Crystal record: VMoP2 (P-6m2)

VMoP2 was modelled from WMoP2 (P-6m2; itself made from MoP by substitution) by replacing W by V.

We optimised the atoms and lattice with plane-wave PBE in GPAW, keeping the symmetry. For comparison we relaxed it with the machine-learned potential PET-MAD-S 1.6 and revTPSS (VASP).

Computing times, on virtual CPUs of a shared server
Method | k-points | One run
PBE (GPAW) | 13×13×6 | 50 s on 2 CPUs
revTPSS (VASP) | 13×13×6 | not given
PET-MAD-S 1.6 | n/a | under 1 s on 1 CPU
One run is the wall time to compute the 4-atom cell from scratch, at fixed geometry with those k-points, plus any analysis of its bands, orbitals and charges, which differs between methods.

The density of states is a broadened average over interpolated bands, and can be 20% or more from the value at the Fermi level itself. The formation energy's elemental references include orthorhombic P. The Fermi velocity is from interpolated bands, which at times puts it 10 to 20% too low.

data_VMoP2
_symmetry_space_group_name_H-M 'P-6m2'
_symmetry_Int_Tables_number 187
_cell_length_a 3.194
_cell_length_b 3.194
_cell_length_c 6.348
_cell_angle_alpha 90
_cell_angle_beta 90
_cell_angle_gamma 120
loop_
_atom_site_label
_atom_site_fract_x
_atom_site_fract_y
_atom_site_fract_z
P1 0 0 0.2432
Mo1 0.6667 0.3333 0.5
V1 0.6667 0.3333 0

Property | PBE | PET-MAD-S 1.6 | revTPSS
Formation energy (eV/atom) | −0.761 | −0.822 | −0.789
Volume per atom (Å³) | 14.02 | 13.77 | 13.63
Bulk modulus (GPa) | n/a | 184 | n/a
Density of states at E_F (states/eV per atom) | 0.61 | n/a | 0.58
Mean Fermi velocity (10⁵ m/s) | 3.7 | n/a | 4.0

It has no band gap in PBE, and the states at the Fermi level are mainly V d and Mo d.

At 0 K, PET-MAD-S 1.6 finds no imaginary vibration in a supercell of 16 atoms.